Relaxed structures: Cd2SSe

The amount of Br in Cd2SSe was varied, by putting it in place of one Se atom in cells of 28 and 16 atoms. In each cell the atoms and the lattice relaxed.

Br substituting for Se in Cd2SSe (R-3m), 14.3% Br, relaxed in PBE (GPAW):
{"group": "R-3", "cell": {"a": 10.519, "c": 19.529}, "sites": [["Br", "3a", 0, 0, 0], ["Cd", "6c", 0, 0, 0.2466], ["Cd", "18f", 0.0458, 0.8096, 0.4195], ["Cd", "18f", 0.0519, 0.8, 0.9103], ["S", "3b", 0, 0, 0.5], ["S", "18f", 0.0507, 0.8156, 0.1639], ["Se", "18f", 0.0489, 0.8078, 0.6671]]}

Br substituting for Se in Cd2SSe (R-3m), 14.3% Br, relaxed in PBEsol (SIESTA):
{"group": "R-3", "cell": {"a": 10.36, "c": 19.223}, "sites": [["Br", "3a", 0, 0, 0], ["Cd", "6c", 0, 0, 0.2467], ["Cd", "18f", 0.0468, 0.8099, 0.4204], ["Cd", "18f", 0.0526, 0.8008, 0.9103], ["S", "3b", 0, 0, 0.5], ["S", "18f", 0.0507, 0.816, 0.1638], ["Se", "18f", 0.0482, 0.8076, 0.6667]]}

Br substituting for Se in Cd2SSe (R-3m), 25% Br, relaxed in PBE (GPAW):
{"group": "R-3m", "cell": {"a": 7.974, "c": 19.611}, "sites": [["Br", "3a", 0, 0, 0], ["Cd", "6c", 0, 0, 0.2471], ["Cd", "18h", 0.0111, 0.5056, 0.2439], ["S", "3b", 0, 0, 0.5], ["S", "9d", 0, 0.5, 0.5], ["Se", "9e", 0, 0.5, 0]]}

Br substituting for Se in Cd2SSe (R-3m), 25% Br, relaxed in r2SCAN (VASP):
{"group": "R-3m", "cell": {"a": 7.923, "c": 19.479}, "sites": [["Br", "3a", 0, 0, 0], ["Cd", "6c", 0, 0, 0.2471], ["Cd", "18h", 0.0109, 0.5055, 0.2441], ["S", "3b", 0, 0, 0.5], ["S", "9d", 0, 0.5, 0.5], ["Se", "9e", 0, 0.5, 0]]}

Br substituting for Se in Cd2SSe (R-3m), 25% Br, relaxed in PBEsol (SIESTA):
{"group": "R-3m", "cell": {"a": 7.849, "c": 19.29}, "sites": [["Br", "3a", 0, 0, 0], ["Cd", "6c", 0, 0, 0.2466], ["Cd", "18h", 0.0104, 0.5052, 0.2438], ["S", "3b", 0, 0, 0.5], ["S", "9d", 0, 0.5, 0.5], ["Se", "9e", 0, 0.5, 0]]}
